Computed properties of Cu6SnMoS8 (F-43m)

Cu6SnMoS8 was derived from Cu6SnWS8 (F-43m) by replacing W by Mo.

r2SCAN: meta-GGA DFT (VASP), gave the structure
HSE06: hybrid DFT (VASP), at the r2SCAN geometry
PBEsol: plane-wave DFT (VASP), relaxed for itself

Computing times, on virtual CPUs of a shared Intel Xeon server
Method | k-points | One run
r2SCAN (VASP) | 5×5×5 | not given
r2SCAN (GPAW) | 5×5×5 | 19 min on 8 CPUs
PBEsol (VASP) | 5×5×5 | not given
r2SCAN50 (VASP) | 2×2×2 | not given
HSE06 (VASP) | 3×3×3 | not given
One run is the wall time to compute the 16-atom cell from scratch, at fixed geometry with those k-points, plus any analysis of its bands, orbitals and charges, which differs between methods. Semilocal runs correct the energies, forces and stresses of r2SCAN50 (VASP) for a coarse k-mesh, and a single run's time leaves them out.

The formation energy's elemental references include the S8 molecule.

The crystal is cubic (F-43m). Its primitive cell in fractional coordinates:
a, b, c = 7.632, 7.632, 7.632 Å; α, β, γ = 60°, 60°, 60°
S 0.3802 0.3802 0.3802
S 0.8593 0.3802 0.3802
S 0.3802 0.3802 0.8593
S 0.3802 0.8593 0.3802
S 0.8794 0.8794 0.8794
S 0.3618 0.8794 0.8794
S 0.8794 0.8794 0.3618
S 0.8794 0.3618 0.8794
Cu 0.7492 0.2508 0.2508
Cu 0.7492 0.2508 0.7492
Cu 0.2508 0.7492 0.7492
Cu 0.2508 0.7492 0.2508
Cu 0.7492 0.7492 0.2508
Cu 0.2508 0.2508 0.7492
Sn 0.25 0.25 0.25
Mo 0 0 0

Method | Band gap (eV) | Formation energy (eV/atom) | Volume per atom (Å³) | Harmonic-mean electron mass (m_e)
r2SCAN | 0.83 | −0.515 | 19.65 | 0.219
HSE06 | 1.67 | n/a | n/a | n/a
PBEsol | 0.47 | −0.434 | 19.19 | 0.149

In r2SCAN the gap is direct; the valence edge is mainly Cu d and S p. r2SCAN50 typically makes a semiconductor's gap 2.2 eV too wide. The hybrid r2SCAN50 in the program VASP disagrees on the band gap, giving 4.03 eV.

At 0 K, the machine-learned potential MACE-MPA-0 finds no imaginary vibration at the zone centre.